Relaxed structures: Ga4AlAs2Sb3

In Ga4AlAs2Sb3, every Al atom was replaced by B or In. Each began in the structure of Ga4AlAs2Sb3, and the atoms and the lattice relaxed within its symmetry.

Ga4BAs2Sb3 (Imm2), relaxed in PBEsol (VASP):
{"group": "Imm2", "cell": {"a": 4.064, "b": 20.306, "c": 5.751}, "sites": [["As", "4d", 0, 0.4161, 0.2371], ["B", "2b", 0, 0.5, 0.026], ["Ga", "4d", 0, 0.0926, 0.9823], ["Ga", "4d", 0, 0.3138, 0.0071], ["Sb", "2a", 0, 0, 0.3072], ["Sb", "4d", 0, 0.2005, 0.232]]}

Ga4InAs2Sb3 (Imm2), relaxed in PBEsol (VASP):
{"group": "Imm2", "cell": {"a": 4.252, "b": 21.305, "c": 6.018}, "sites": [["As", "4d", 0, 0.3968, 0.7421], ["Ga", "4d", 0, 0.1038, 0.0193], ["Ga", "4d", 0, 0.3044, 0.9859], ["In", "2b", 0, 0.5, 0.9867], ["Sb", "2a", 0, 0, 0.7811], ["Sb", "4d", 0, 0.2003, 0.7438]]}
